Relaxed structures: SnGeSeTe

In SnGeSeTe, one Se atom in 9 (site 2 of 3) was replaced by P, Cl or I. All runs used one cell of 36 atoms, in which the atoms and the lattice relaxed.

SnGeSeTe (P3m1), relaxed in PBEsol (our DFT code):
{"group": "P3m1", "cell": {"a": 4.181, "c": 20.776}, "sites": [["Ge", "1a", 0, 0, 0.9975], ["Ge", "1b", "1/3", "2/3", 0.6647], ["Ge", "1c", "2/3", "1/3", 0.3307], ["Se", "1a", 0, 0, 0.2666], ["Se", "1a", 0, 0, 0.7459], ["Se", "1b", "1/3", "2/3", 0.4121], ["Sn", "1a", 0, 0, 0.4869], ["Sn", "1b", "1/3", "2/3", 0.1752], ["Sn", "1c", "2/3", "1/3", 0.8205], ["Te", "1b", "1/3", "2/3", 0.9228], ["Te", "1c", "2/3", "1/3", 0.087], ["Te", "1c", "2/3", "1/3", 0.59]]}

P substituting for Se (site 2 of 3) in SnGeSeTe (P3m1), 1 in 9, relaxed in r2SCAN (our DFT code):
{"group": "P31m", "cell": {"a": 7.296, "c": 21.634}, "sites": [["Ge", "1a", 0, 0, 0.3416], ["Ge", "2b", "1/3", "2/3", 0.3418], ["Ge", "3c", 0, 0.2813, 0.6671], ["Ge", "3c", 0, 0.6654, 0.0048], ["P", "1a", 0, 0, 0.5898], ["Se", "2b", "1/3", "2/3", 0.5831], ["Se", "3c", 0, 0.6661, 0.249], ["Se", "3c", 0, 0.6882, 0.7321], ["Sn", "1a", 0, 0, 0.8216], ["Sn", "2b", "1/3", "2/3", 0.8291], ["Sn", "3c", 0, 0.3328, 0.1821], ["Sn", "3c", 0, 0.6739, 0.5201], ["Te", "1a", 0, 0, 0.0733], ["Te", "2b", "1/3", "2/3", 0.0736], ["Te", "3c", 0, 0.3338, 0.4096], ["Te", "3c", 0, 0.334, 0.9079]]}

P substituting for Se (site 2 of 3) in SnGeSeTe (P3m1), 1 in 9, relaxed in PBEsol (our DFT code):
{"group": "P31m", "cell": {"a": 7.236, "c": 20.447}, "sites": [["Ge", "1a", 0, 0, 0.6636], ["Ge", "2b", "1/3", "2/3", 0.6641], ["Ge", "3c", 0, 0.3343, 0.0006], ["Ge", "3c", 0, 0.6997, 0.3375], ["P", "1a", 0, 0, 0.4089], ["Se", "2b", "1/3", "2/3", 0.4101], ["Se", "3c", 0, 0.3267, 0.2648], ["Se", "3c", 0, 0.3344, 0.7435], ["Sn", "1a", 0, 0, 0.1803], ["Sn", "2b", "1/3", "2/3", 0.1794], ["Sn", "3c", 0, 0.3245, 0.4844], ["Sn", "3c", 0, 0.6674, 0.8214], ["Te", "1a", 0, 0, 0.9214], ["Te", "2b", "1/3", "2/3", 0.9213], ["Te", "3c", 0, 0.664, 0.0865], ["Te", "3c", 0, 0.6661, 0.5867]]}

P substituting for Se (site 2 of 3) in SnGeSeTe (P3m1), 1 in 9, relaxed in LDA (CP2K):
{"group": "P31m", "cell": {"a": 7.187, "c": 20.395}, "sites": [["Ge", "1a", 0, 0, 0.3372], ["Ge", "2b", "1/3", "2/3", 0.337], ["Ge", "3c", 0, 0.3015, 0.6641], ["Ge", "3c", 0, 0.6653, 0.0003], ["P", "1a", 0, 0, 0.5906], ["Se", "2b", "1/3", "2/3", 0.5887], ["Se", "3c", 0, 0.6657, 0.2549], ["Se", "3c", 0, 0.6734, 0.7342], ["Sn", "1a", 0, 0, 0.8198], ["Sn", "2b", "1/3", "2/3", 0.8219], ["Sn", "3c", 0, 0.3326, 0.1796], ["Sn", "3c", 0, 0.6764, 0.517], ["Te", "1a", 0, 0, 0.0779], ["Te", "2b", "1/3", "2/3", 0.078], ["Te", "3c", 0, 0.3336, 0.4128], ["Te", "3c", 0, 0.3354, 0.9116]]}

Cl substituting for Se (site 2 of 3) in SnGeSeTe (P3m1), 1 in 9, relaxed in r2SCAN (our DFT code):
{"group": "P31m", "cell": {"a": 7.359, "c": 21.461}, "sites": [["Cl", "1a", 0, 0, 0.424], ["Ge", "1a", 0, 0, 0.6606], ["Ge", "2b", "1/3", "2/3", 0.6614], ["Ge", "3c", 0, 0.333, 0.9926], ["Ge", "3c", 0, 0.6546, 0.3266], ["Se", "2b", "1/3", "2/3", 0.4192], ["Se", "3c", 0, 0.3318, 0.749], ["Se", "3c", 0, 0.3389, 0.2702], ["Sn", "1a", 0, 0, 0.1681], ["Sn", "2b", "1/3", "2/3", 0.1702], ["Sn", "3c", 0, 0.3497, 0.4884], ["Sn", "3c", 0, 0.6667, 0.8172], ["Te", "1a", 0, 0, 0.9235], ["Te", "2b", "1/3", "2/3", 0.9241], ["Te", "3c", 0, 0.6642, 0.5919], ["Te", "3c", 0, 0.6667, 0.0888]]}

Cl substituting for Se (site 2 of 3) in SnGeSeTe (P3m1), 1 in 9, relaxed in PBEsol (our DFT code):
{"group": "P31m", "cell": {"a": 7.209, "c": 20.995}, "sites": [["Cl", "1a", 0, 0, 0.5868], ["Ge", "1a", 0, 0, 0.3302], ["Ge", "2b", "1/3", "2/3", 0.3317], ["Ge", "3c", 0, 0.3545, 0.6691], ["Ge", "3c", 0, 0.6678, 0.0019], ["Se", "2b", "1/3", "2/3", 0.5897], ["Se", "3c", 0, 0.6635, 0.7353], ["Se", "3c", 0, 0.6676, 0.2571], ["Sn", "1a", 0, 0, 0.828], ["Sn", "2b", "1/3", "2/3", 0.8247], ["Sn", "3c", 0, 0.3338, 0.1773], ["Sn", "3c", 0, 0.6563, 0.5075], ["Te", "1a", 0, 0, 0.0796], ["Te", "2b", "1/3", "2/3", 0.0792], ["Te", "3c", 0, 0.3332, 0.9161], ["Te", "3c", 0, 0.3341, 0.4108]]}

Cl substituting for Se (site 2 of 3) in SnGeSeTe (P3m1), 1 in 9, relaxed in LDA (CP2K):
{"group": "P31m", "cell": {"a": 7.259, "c": 20.392}, "sites": [["Cl", "1a", 0, 0, 0.5855], ["Ge", "1a", 0, 0, 0.3336], ["Ge", "2b", "1/3", "2/3", 0.3352], ["Ge", "3c", 0, 0.3465, 0.6699], ["Ge", "3c", 0, 0.6668, 0.0025], ["Se", "2b", "1/3", "2/3", 0.5872], ["Se", "3c", 0, 0.6643, 0.7327], ["Se", "3c", 0, 0.6682, 0.2555], ["Sn", "1a", 0, 0, 0.8258], ["Sn", "2b", "1/3", "2/3", 0.8238], ["Sn", "3c", 0, 0.333, 0.1801], ["Sn", "3c", 0, 0.6547, 0.5113], ["Te", "1a", 0, 0, 0.0788], ["Te", "2b", "1/3", "2/3", 0.0783], ["Te", "3c", 0, 0.3333, 0.9122], ["Te", "3c", 0, 0.3344, 0.4115]]}

I substituting for Se (site 2 of 3) in SnGeSeTe (P3m1), 1 in 9, relaxed in r2SCAN (our DFT code):
{"group": "P31m", "cell": {"a": 7.284, "c": 22.267}, "sites": [["Ge", "1a", 0, 0, 0.6668], ["Ge", "2b", "1/3", "2/3", 0.6657], ["Ge", "3c", 0, 0.3329, 0.9907], ["Ge", "3c", 0, 0.6532, 0.3218], ["I", "1a", 0, 0, 0.4172], ["Se", "2b", "1/3", "2/3", 0.4211], ["Se", "3c", 0, 0.3316, 0.2661], ["Se", "3c", 0, 0.3324, 0.7515], ["Sn", "1a", 0, 0, 0.1634], ["Sn", "2b", "1/3", "2/3", 0.1642], ["Sn", "3c", 0, 0.3687, 0.494], ["Sn", "3c", 0, 0.6667, 0.819], ["Te", "1a", 0, 0, 0.9236], ["Te", "2b", "1/3", "2/3", 0.9238], ["Te", "3c", 0, 0.6666, 0.0854], ["Te", "3c", 0, 0.6688, 0.5979]]}

I substituting for Se (site 2 of 3) in SnGeSeTe (P3m1), 1 in 9, relaxed in PBEsol (our DFT code):
{"group": "P31m", "cell": {"a": 7.231, "c": 21.127}, "sites": [["Ge", "1a", 0, 0, 0.6735], ["Ge", "2b", "1/3", "2/3", 0.6691], ["Ge", "3c", 0, 0.3325, 0.9972], ["Ge", "3c", 0, 0.6387, 0.327], ["I", "1a", 0, 0, 0.4107], ["Se", "2b", "1/3", "2/3", 0.4099], ["Se", "3c", 0, 0.3294, 0.2621], ["Se", "3c", 0, 0.333, 0.7453], ["Sn", "1a", 0, 0, 0.1698], ["Sn", "2b", "1/3", "2/3", 0.1728], ["Sn", "3c", 0, 0.3619, 0.4955], ["Sn", "3c", 0, 0.6666, 0.8232], ["Te", "1a", 0, 0, 0.921], ["Te", "2b", "1/3", "2/3", 0.9213], ["Te", "3c", 0, 0.6662, 0.083], ["Te", "3c", 0, 0.6737, 0.593]]}

I substituting for Se (site 2 of 3) in SnGeSeTe (P3m1), 1 in 9, relaxed in LDA (CP2K):
{"group": "P31m", "cell": {"a": 7.194, "c": 21.051}, "sites": [["Ge", "1a", 0, 0, 0.3282], ["Ge", "2b", "1/3", "2/3", 0.3316], ["Ge", "3c", 0, 0.358, 0.6742], ["Ge", "3c", 0, 0.6676, 0.0039], ["I", "1a", 0, 0, 0.5886], ["Se", "2b", "1/3", "2/3", 0.5883], ["Se", "3c", 0, 0.6672, 0.2533], ["Se", "3c", 0, 0.6701, 0.7372], ["Sn", "1a", 0, 0, 0.8306], ["Sn", "2b", "1/3", "2/3", 0.8282], ["Sn", "3c", 0, 0.3333, 0.1781], ["Sn", "3c", 0, 0.6366, 0.5058], ["Te", "1a", 0, 0, 0.0785], ["Te", "2b", "1/3", "2/3", 0.0782], ["Te", "3c", 0, 0.3276, 0.4065], ["Te", "3c", 0, 0.3335, 0.915]]}
